Relaxed structures: MgGeN2

In MgGeN2, a fraction x of the Ge atoms was replaced by Si. Every composition used one cell of 16 atoms with 4 of these sites, and the atoms and the lattice relaxed.

MgGeN2 (Pna21), relaxed in PBE (GPAW):
{"group": "Pna2_1", "cell": {"a": 5.562, "b": 6.674, "c": 5.234}, "sites": [["Ge", "4a", 0.0737, 0.1259, 0.0073], ["Mg", "4a", 0.0851, 0.6234, 0.0004], ["N", "4a", 0.061, 0.1081, 0.3681], ["N", "4a", 0.0996, 0.6425, 0.4041]]}
